Relaxed structures: MoPtGa

A uniaxial stress strained MoPtGa along [100]. Positive strain is tensile. Indices refer to the conventional cell of the ordered crystal (Cmmm). On the tetragonal axes of the simpler crystal in which Ga and Mo aren't told apart, [100] is of the type <110>. The atoms and the rest of the lattice relaxed, so that the only stress is the imposed one.

MoPtGa (Cmmm), relaxed in r2SCAN+SOC:
{"group": "Cmmm", "cell": {"a": 3.874, "b": 11.773, "c": 4.006}, "sites": [["Ga", "4j", 0, 0.3475, 0.5], ["Mo", "4i", 0, 0.1816, 0], ["Pt", "2b", 0, 0.5, 0], ["Pt", "2d", 0, 0, 0.5]]}

MoPtGa (Cmmm), -1% uniaxial strain along [100], relaxed in r2SCAN:
{"group": "Cmmm", "cell": {"a": 3.838, "b": 11.795, "c": 4.041}, "sites": [["Ga", "4j", 0, 0.347, 0.5], ["Mo", "4i", 0, 0.1814, 0], ["Pt", "2b", 0, 0.5, 0], ["Pt", "2d", 0, 0, 0.5]]}

MoPtGa (Cmmm), -1% uniaxial strain along [100], relaxed in PBEsol:
{"group": "Cmmm", "cell": {"a": 3.848, "b": 11.729, "c": 3.985}, "sites": [["Ga", "4j", 0, 0.3467, 0.5], ["Mo", "4i", 0, 0.1811, 0], ["Pt", "2b", 0, 0.5, 0], ["Pt", "2d", 0, 0, 0.5]]}

MoPtGa (Cmmm), -1% uniaxial strain along [100], relaxed in HSE06 (doubtful: it relaxed to a cell whose proportions differ from the given one's by over 8%):
{"group": "Cmmm", "cell": {"a": 3.577, "b": 12.084, "c": 4.201}, "sites": [["Ga", "4j", 0, 0.3427, 0.5], ["Mo", "4i", 0, 0.1776, 0], ["Pt", "2b", 0, 0.5, 0], ["Pt", "2d", 0, 0, 0.5]]}

MoPtGa (Cmmm), +1% uniaxial strain along [100], relaxed in r2SCAN:
{"group": "Cmmm", "cell": {"a": 3.915, "b": 11.759, "c": 3.978}, "sites": [["Ga", "4j", 0, 0.3484, 0.5], ["Mo", "4i", 0, 0.1824, 0], ["Pt", "2b", 0, 0.5, 0], ["Pt", "2d", 0, 0, 0.5]]}

MoPtGa (Cmmm), +1% uniaxial strain along [100], relaxed in PBEsol:
{"group": "Cmmm", "cell": {"a": 3.925, "b": 11.716, "c": 3.915}, "sites": [["Ga", "4j", 0, 0.348, 0.5], ["Mo", "4i", 0, 0.182, 0], ["Pt", "2b", 0, 0.5, 0], ["Pt", "2d", 0, 0, 0.5]]}

MoPtGa (Cmmm), +1% uniaxial strain along [100], relaxed in HSE06 (doubtful: it relaxed to a cell whose proportions differ from the given one's by over 8%):
{"group": "Cmmm", "cell": {"a": 3.65, "b": 11.96, "c": 4.167}, "sites": [["Ga", "4j", 0, 0.3432, 0.5], ["Mo", "4i", 0, 0.1785, 0], ["Pt", "2b", 0, 0.5, 0], ["Pt", "2d", 0, 0, 0.5]]}

MoPtGa (Cmmm), +2% uniaxial strain along [100], relaxed in r2SCAN:
{"group": "Cmmm", "cell": {"a": 3.954, "b": 11.757, "c": 3.943}, "sites": [["Ga", "4j", 0, 0.3492, 0.5], ["Mo", "4i", 0, 0.183, 0], ["Pt", "2b", 0, 0.5, 0], ["Pt", "2d", 0, 0, 0.5]]}

MoPtGa (Cmmm), +2% uniaxial strain along [100], relaxed in PBEsol:
{"group": "Cmmm", "cell": {"a": 3.964, "b": 11.741, "c": 3.868}, "sites": [["Ga", "4j", 0, 0.3488, 0.5], ["Mo", "4i", 0, 0.1824, 0], ["Pt", "2b", 0, 0.5, 0], ["Pt", "2d", 0, 0, 0.5]]}

MoPtGa (Cmmm), +2% uniaxial strain along [100], relaxed in r2SCAN+SOC:
{"group": "Cmmm", "cell": {"a": 3.952, "b": 11.769, "c": 3.933}, "sites": [["Ga", "4j", 0, 0.3492, 0.5], ["Mo", "4i", 0, 0.1828, 0], ["Pt", "2b", 0, 0.5, 0], ["Pt", "2d", 0, 0, 0.5]]}

MoPtGa (Cmmm), +2% uniaxial strain along [100], relaxed in HSE06 (doubtful: it relaxed to a cell whose proportions differ from the given one's by over 8%):
{"group": "Cmmm", "cell": {"a": 3.686, "b": 11.9, "c": 4.149}, "sites": [["Ga", "4j", 0, 0.3437, 0.5], ["Mo", "4i", 0, 0.179, 0], ["Pt", "2b", 0, 0.5, 0], ["Pt", "2d", 0, 0, 0.5]]}

MoPtGa (Cmmm), +2% uniaxial strain along [100], other dimensions held, relaxed in r2SCAN:
{"group": "Cmmm", "cell": {"a": 3.954, "b": 11.771, "c": 4.01}, "sites": [["Ga", "4j", 0, 0.3492, 0.5], ["Mo", "4i", 0, 0.183, 0], ["Pt", "2b", 0, 0.5, 0], ["Pt", "2d", 0, 0, 0.5]]}

MoPtGa (Cmmm), +2% uniaxial strain along [100], other dimensions held, relaxed in PBEsol:
{"group": "Cmmm", "cell": {"a": 3.964, "b": 11.715, "c": 3.952}, "sites": [["Ga", "4j", 0, 0.3487, 0.5], ["Mo", "4i", 0, 0.1825, 0], ["Pt", "2b", 0, 0.5, 0], ["Pt", "2d", 0, 0, 0.5]]}

MoPtGa (Cmmm), +2% uniaxial strain along [100], other dimensions held, relaxed in HSE06 (doubtful: it relaxed to a cell whose proportions differ from the given one's by over 8%):
{"group": "Cmmm", "cell": {"a": 3.686, "b": 12.023, "c": 4.184}, "sites": [["Ga", "4j", 0, 0.3442, 0.5], ["Mo", "4i", 0, 0.1793, 0], ["Pt", "2b", 0, 0.5, 0], ["Pt", "2d", 0, 0, 0.5]]}
